Relaxed structures: MgSiO3

In MgSiO3, one Si atom in 8 was replaced by Cr, As or Nb. All runs used one cell of 40 atoms, in which the atoms and the lattice relaxed.

Cr substituting for Si in MgSiO3 (C2/c), 1 in 8, spin-polarized, relaxed in HSE06:
40
Lattice="3.6139 -4.4319 4.898 3.6294 4.4365 4.8907 -5.8046 4.42 4.9331" pbc="T T T"
O 0.466 -0.81 3.125
O 0.446 2.386 3.104
Si 2.036 -0.791 3.51
Mg -0.797 0.867 3.667
O 2.657 -2.06 4.237
O -2.094 2.353 4.244
O 2.633 3.613 4.203
O 2.292 0.505 4.536
O 0.235 3.935 5.286
O -0.104 0.823 5.594
Si 1.473 0.806 5.967
Si -3.225 5.218 5.986
Mg 3.373 -2.023 6.12
Mg -1.424 2.358 6.101
Mg 3.351 3.574 6.117
Si 0.516 5.25 6.287
O 2.089 2.071 6.707
O 2.098 5.254 6.652
O 1.743 -0.488 6.996
O -2.94 3.923 7.014
O -0.36 5.011 7.684
O 4.385 0.554 7.785
O -0.642 2.258 7.947
O -0.657 -0.818 8.06
Si 0.923 -0.796 8.419
Mg -1.958 0.798 8.606
Mg 2.878 2.032 8.556
Mg -1.879 6.458 8.582
Si 4.663 -0.788 8.758
Cr -0.064 3.592 8.777
O 1.634 3.613 9.119
O 1.206 0.485 9.457
O -0.975 3.881 10.343
O 3.56 2.091 10.425
O -1.189 0.799 10.513
O -1.191 6.484 10.475
Mg 2.283 3.56 11.036
Si -0.626 5.219 11.257
O 0.993 2.065 11.607
O 0.967 5.229 11.575

Cr substituting for Si in MgSiO3 (C2/c), 1 in 8, spin-polarized, relaxed in PBEsol:
40
Lattice="3.6327 -4.4245 4.925 3.6418 4.4288 4.9221 -5.7618 4.419 4.9122" pbc="T T T"
O 0.478 -0.807 3.133
O 0.461 2.37 3.114
Si 2.059 -0.793 3.509
Mg -0.777 0.855 3.672
O -2.067 2.344 4.241
O 2.647 3.605 4.236
O 2.679 -2.06 4.258
O 2.34 0.528 4.521
O 0.229 3.906 5.329
O -0.074 0.821 5.6
Si 1.513 0.81 5.969
Si -3.177 5.223 5.963
Mg -1.376 2.398 6.102
Mg 3.381 -1.998 6.155
Mg 3.374 3.577 6.152
Si 0.534 5.244 6.32
O 2.118 2.073 6.734
O 2.124 5.239 6.682
O 1.804 -0.51 6.983
O -2.871 3.903 6.976
O -0.349 5.022 7.729
O 4.396 0.568 7.853
O -0.582 2.251 7.955
O -0.614 -0.809 8.068
Si 0.975 -0.797 8.423
Mg -1.902 0.796 8.611
Mg 2.894 2.001 8.598
Mg -1.839 6.422 8.598
Si 4.688 -0.794 8.813
Cr -0.031 3.589 8.812
O 1.675 3.612 9.149
O 1.283 0.512 9.445
O -0.936 3.872 10.39
O -1.132 0.804 10.52
O 3.607 2.097 10.466
O -1.126 6.493 10.493
Mg 2.33 3.573 11.075
Si -0.566 5.225 11.291
O 1.05 2.076 11.637
O 1.035 5.228 11.609

Cr substituting for Si in MgSiO3 (C2/c), 1 in 8, spin-polarized, relaxed in r2SCAN:
40
Lattice="3.6263 -4.4154 4.9128 3.6367 4.4191 4.9084 -5.7633 4.408 4.9069" pbc="T T T"
O 0.483 -0.805 3.125
O 0.459 2.37 3.11
Si 2.055 -0.789 3.503
Mg -0.778 0.855 3.665
O 2.672 -2.052 4.245
O -2.069 2.342 4.232
O 2.637 3.599 4.223
O 2.327 0.52 4.517
O 0.233 3.904 5.311
O -0.072 0.818 5.589
Si 1.507 0.804 5.958
Si -3.181 5.207 5.956
Mg 3.375 -2.004 6.14
Mg -1.383 2.378 6.091
Mg 3.368 3.567 6.135
Si 0.53 5.232 6.302
O 2.112 2.065 6.716
O 2.112 5.228 6.667
O 1.79 -0.503 6.975
O -2.881 3.899 6.971
O -0.351 5.011 7.702
O 4.392 0.563 7.829
O -0.595 2.242 7.937
O -0.614 -0.81 8.054
Si 0.968 -0.794 8.408
Mg -1.909 0.794 8.596
Mg 2.892 2.007 8.576
Mg -1.844 6.419 8.579
Si 4.678 -0.79 8.791
Cr -0.037 3.58 8.794
O 1.671 3.603 9.131
O 1.266 0.504 9.432
O 3.599 2.089 10.442
O -0.947 3.861 10.372
O -1.134 0.8 10.501
O -1.136 6.469 10.473
Mg 2.323 3.561 11.05
Si -0.578 5.209 11.269
O 1.04 2.066 11.608
O 1.016 5.212 11.583

As substituting for Si in MgSiO3 (C2/c), 1 in 8, spin-polarized, relaxed in HSE06:
40
Lattice="3.5279 -4.4327 4.9261 3.5601 4.426 4.8963 -5.9127 4.3921 5.113" pbc="T T T"
O 0.404 2.36 3.145
O 0.387 -0.812 3.159
Si 1.956 -0.8 3.578
Mg -0.859 0.882 3.726
O 2.602 3.608 4.194
O 2.595 -2.085 4.265
O -2.183 2.31 4.348
O 2.155 0.442 4.665
O 0.204 3.954 5.255
O -0.243 0.795 5.694
Si 1.337 0.785 6.078
Mg 3.27 3.544 6.128
Mg 3.316 -2.087 6.16
Mg -1.571 2.275 6.234
Si -3.336 5.172 6.185
Si 0.472 5.257 6.242
O 2.032 5.257 6.676
O 1.966 2.084 6.752
O 1.581 -0.441 7.189
O -3.11 3.92 7.279
O -0.44 4.976 7.59
O 4.277 0.578 7.843
O -0.758 2.28 8.083
O -0.815 -0.825 8.209
Si 0.762 -0.806 8.589
Mg 2.734 2.051 8.593
Mg -2.026 6.506 8.737
Si 4.542 -0.79 8.779
Mg -2.094 0.799 8.785
As -0.299 3.705 8.878
O 1.398 3.6 9.199
O 1.014 0.408 9.701
O 3.402 2.121 10.461
O -1.393 6.379 10.636
O -1.38 0.733 10.712
O -1.194 3.699 10.769
Mg 2.073 3.52 11.159
Si -0.849 5.136 11.483
O 0.821 2.027 11.796
O 0.759 5.191 11.755

As substituting for Si in MgSiO3 (C2/c), 1 in 8, spin-polarized, relaxed in PBEsol:
40
Lattice="3.5762 -4.4239 4.9639 3.5991 4.4198 4.9431 -5.7978 4.3954 5.0227" pbc="T T T"
O 0.435 -0.812 3.157
O 0.43 2.351 3.166
Si 2.016 -0.797 3.552
Mg -0.809 0.851 3.717
O 2.629 3.599 4.246
O 2.659 -2.06 4.292
O -2.108 2.317 4.309
O 2.271 0.502 4.591
O 0.211 3.905 5.343
O -0.143 0.792 5.666
Si 1.446 0.787 6.039
Si -3.216 5.187 6.078
Mg 3.316 -2.043 6.227
Mg -1.445 2.352 6.189
Mg 3.335 3.55 6.173
Si 0.516 5.255 6.293
O 2.088 5.231 6.716
O 2.058 2.068 6.775
O 1.722 -0.501 7.102
O -2.942 3.884 7.128
O -0.396 5.046 7.673
O 4.328 0.602 7.964
O -0.595 2.245 8.029
O -0.691 -0.816 8.173
Si 0.896 -0.807 8.538
Mg 2.798 2 8.645
Mg -1.95 0.797 8.738
Mg -1.905 6.438 8.701
Si 4.609 -0.799 8.874
As -0.19 3.662 8.905
O 1.535 3.601 9.216
O 1.189 0.473 9.598
O 3.527 2.122 10.501
O -1.222 6.399 10.615
O -1.223 0.754 10.663
O -1.064 3.722 10.795
Mg 2.215 3.551 11.18
Si -0.684 5.168 11.493
O 0.972 2.043 11.772
O 0.932 5.206 11.759

As substituting for Si in MgSiO3 (C2/c), 1 in 8, spin-polarized, relaxed in r2SCAN:
40
Lattice="3.5621 -4.4115 4.9505 3.5879 4.4087 4.9287 -5.8055 4.3811 5.0297" pbc="T T T"
O 0.431 -0.809 3.153
O 0.425 2.347 3.164
Si 2.005 -0.793 3.549
Mg -0.816 0.853 3.713
O 2.616 3.589 4.233
O 2.642 -2.055 4.279
O -2.116 2.312 4.307
O 2.247 0.49 4.595
O 0.214 3.902 5.322
O -0.153 0.789 5.662
Si 1.43 0.782 6.034
Si -3.225 5.168 6.084
Mg 3.313 -2.048 6.208
Mg -1.46 2.328 6.186
Mg 3.321 3.538 6.157
Si 0.511 5.24 6.271
O 2.074 5.221 6.697
O 2.039 2.062 6.759
O 1.696 -0.49 7.103
O -2.964 3.879 7.14
O -0.391 5.018 7.643
O 4.314 0.597 7.937
O -0.621 2.257 8.029
O -0.704 -0.815 8.166
Si 0.876 -0.802 8.531
Mg 2.782 2.009 8.623
Mg -1.968 0.796 8.733
Mg -1.919 6.433 8.695
Si 4.589 -0.794 8.848
As -0.211 3.669 8.882
O 1.497 3.595 9.199
O 1.158 0.462 9.598
O 3.499 2.114 10.48
O -1.245 6.371 10.607
O -1.238 0.749 10.653
O -1.085 3.703 10.793
Mg 2.187 3.537 11.161
Si -0.71 5.144 11.48
O 0.9 5.189 11.744
O 0.95 2.03 11.758

Nb substituting for Si in MgSiO3 (C2/c), 1 in 8, spin-polarized, relaxed in HSE06:
40
Lattice="3.5989 -4.4228 4.9403 3.6976 4.4685 4.9082 -5.8475 4.3633 4.9816" pbc="T T T"
O 0.495 -0.792 3.116
O 0.466 2.411 3.128
Si 2.05 -0.756 3.556
Mg -0.761 0.878 3.694
O 2.689 3.623 4.205
O 2.657 -2.039 4.275
O -2.114 2.337 4.257
O 2.276 0.518 4.609
O 0.306 3.969 5.3
O -0.111 0.837 5.632
Si 1.458 0.837 6.039
Mg -1.572 2.237 6.128
Mg 3.394 3.597 6.135
Si -3.249 5.186 6.055
Mg 3.363 -2.01 6.18
Si 0.582 5.269 6.311
O 2.169 5.273 6.69
O 2.085 2.105 6.792
O 1.708 -0.451 7.083
O -2.96 3.917 7.111
O -0.32 5.028 7.678
O 4.419 0.607 7.868
O -0.789 2.1 7.908
O -0.699 -0.855 8.133
Si 0.885 -0.791 8.494
Mg 3.038 2.093 8.602
Mg -1.811 6.437 8.602
Mg -2.059 0.726 8.672
Si 4.693 -0.761 8.82
Nb -0.006 3.435 8.844
O 1.813 3.654 9.207
O 1.143 0.469 9.557
O 3.645 2.132 10.487
O -1.069 3.805 10.529
O -1.211 6.431 10.544
O -1.229 0.774 10.605
Mg 2.371 3.564 11.118
Si -0.681 5.162 11.356
O 0.923 5.164 11.63
O 0.994 2.062 11.657

Nb substituting for Si in MgSiO3 (C2/c), 1 in 8, spin-polarized, relaxed in PBEsol:
40
Lattice="3.6096 -4.4056 4.9757 3.6815 4.4546 4.9662 -5.785 4.3776 4.9867" pbc="T T T"
O 0.499 -0.79 3.139
O 0.467 2.387 3.162
Si 2.068 -0.75 3.558
Mg -0.76 0.859 3.712
O 2.71 -2.01 4.307
O -2.082 2.335 4.27
O 2.683 3.608 4.263
O 2.327 0.556 4.594
O 0.276 3.92 5.374
O -0.077 0.829 5.649
Si 1.502 0.843 6.049
Si -3.179 5.199 6.047
Mg -1.48 2.312 6.142
Mg 3.404 3.594 6.197
Mg 3.339 -1.988 6.253
Si 0.585 5.254 6.359
O 2.179 5.253 6.739
O 2.116 2.105 6.828
O 1.774 -0.472 7.082
O -2.886 3.903 7.09
O -0.31 5.026 7.739
O -0.695 2.12 7.931
O 4.409 0.637 7.993
O -0.649 -0.827 8.163
Si 0.942 -0.775 8.516
Mg -1.981 0.748 8.703
Mg 2.962 2.072 8.69
Mg -1.79 6.403 8.67
Si 4.689 -0.765 8.911
Nb -0.076 3.47 8.968
O 1.773 3.683 9.281
O 1.239 0.514 9.566
O -1.155 0.809 10.632
O 3.664 2.141 10.555
O -1.145 6.45 10.615
O -1.03 3.804 10.695
Mg 2.392 3.592 11.196
Si -0.624 5.201 11.475
O 1.056 2.086 11.727
O 0.989 5.195 11.731

Nb substituting for Si in MgSiO3 (C2/c), 1 in 8, spin-polarized, relaxed in r2SCAN:
40
Lattice="3.6242 -4.4013 4.9536 3.6941 4.4489 4.9446 -5.7888 4.3743 4.9512" pbc="T T T"
O 0.522 -0.783 3.12
O 0.472 2.398 3.146
Si 2.081 -0.749 3.543
Mg -0.743 0.866 3.691
O -2.08 2.34 4.241
O 2.677 3.607 4.248
O 2.701 -2.012 4.285
O 2.336 0.553 4.572
O 0.283 3.927 5.352
O -0.055 0.836 5.617
Si 1.514 0.844 6.02
Si -3.188 5.192 6.015
Mg -1.48 2.299 6.104
Mg 3.36 -1.981 6.216
Mg 3.413 3.595 6.173
Si 0.582 5.246 6.35
O 2.172 5.245 6.721
O 2.124 2.1 6.802
O 1.777 -0.465 7.047
O -2.882 3.907 7.049
O -0.317 5.026 7.723
O 4.433 0.628 7.942
O -0.703 2.097 7.883
O -0.636 -0.828 8.122
Si 0.95 -0.774 8.473
Mg 3.031 2.072 8.645
Mg -1.791 6.407 8.622
Mg -1.986 0.746 8.652
Si 4.706 -0.756 8.872
Nb 0.008 3.42 8.895
O 1.843 3.659 9.235
O 1.233 0.513 9.516
O 3.685 2.129 10.522
O -1.144 0.809 10.581
O -1.032 3.829 10.589
O -1.137 6.453 10.561
Mg 2.423 3.585 11.144
Si -0.613 5.192 11.39
O 1.058 2.087 11.655
O 0.993 5.182 11.653
